Relaxed structures: RuNiGe2

Hydrostatic pressure was applied to RuNiGe2. The atoms and the lattice relaxed at each pressure.

RuNiGe2 (Pmn21), at 5 GPa, relaxed in r2SCAN (VASP):
{"group": "Pmn2_1", "cell": {"a": 3.127, "b": 5.561, "c": 6.316}, "sites": [["Ge", "2a", 0, 0.4344, 0.0636], ["Ge", "2a", 0, 0.9485, 0.4365], ["Ni", "2a", 0, 0.7495, 0.8017], ["Ru", "2a", 0, 0.2552, 0.6982]]}

RuNiGe2 (Pmn21), at 5 GPa, relaxed in PBEsol (VASP):
{"group": "Pmn2_1", "cell": {"a": 3.1, "b": 5.566, "c": 6.285}, "sites": [["Ge", "2a", 0, 0.4341, 0.0629], ["Ge", "2a", 0, 0.949, 0.4366], ["Ni", "2a", 0, 0.7503, 0.8034], ["Ru", "2a", 0, 0.2561, 0.6972]]}

RuNiGe2 (Pmn21), at 10 GPa, relaxed in r2SCAN (VASP):
{"group": "Pmn2_1", "cell": {"a": 3.091, "b": 5.533, "c": 6.269}, "sites": [["Ge", "2a", 0, 0.4332, 0.0632], ["Ge", "2a", 0, 0.9476, 0.4371], ["Ni", "2a", 0, 0.7502, 0.8025], ["Ru", "2a", 0, 0.2558, 0.6972]]}

RuNiGe2 (Pmn21), at 10 GPa, relaxed in PBEsol (VASP):
{"group": "Pmn2_1", "cell": {"a": 3.064, "b": 5.545, "c": 6.234}, "sites": [["Ge", "2a", 0, 0.4329, 0.0625], ["Ge", "2a", 0, 0.9479, 0.4374], ["Ni", "2a", 0, 0.751, 0.8042], ["Ru", "2a", 0, 0.2567, 0.696]]}

RuNiGe2 (Pmn21), at 15 GPa, relaxed in r2SCAN (VASP):
{"group": "Pmn2_1", "cell": {"a": 3.059, "b": 5.508, "c": 6.227}, "sites": [["Ge", "2a", 0, 0.432, 0.0628], ["Ge", "2a", 0, 0.9469, 0.4377], ["Ni", "2a", 0, 0.7507, 0.8032], ["Ru", "2a", 0, 0.2563, 0.6963]]}

RuNiGe2 (Pmn21), at 15 GPa, relaxed in PBEsol (VASP):
{"group": "Pmn2_1", "cell": {"a": 3.032, "b": 5.525, "c": 6.19}, "sites": [["Ge", "2a", 0, 0.432, 0.0621], ["Ge", "2a", 0, 0.947, 0.438], ["Ni", "2a", 0, 0.7516, 0.8049], ["Ru", "2a", 0, 0.2573, 0.695]]}
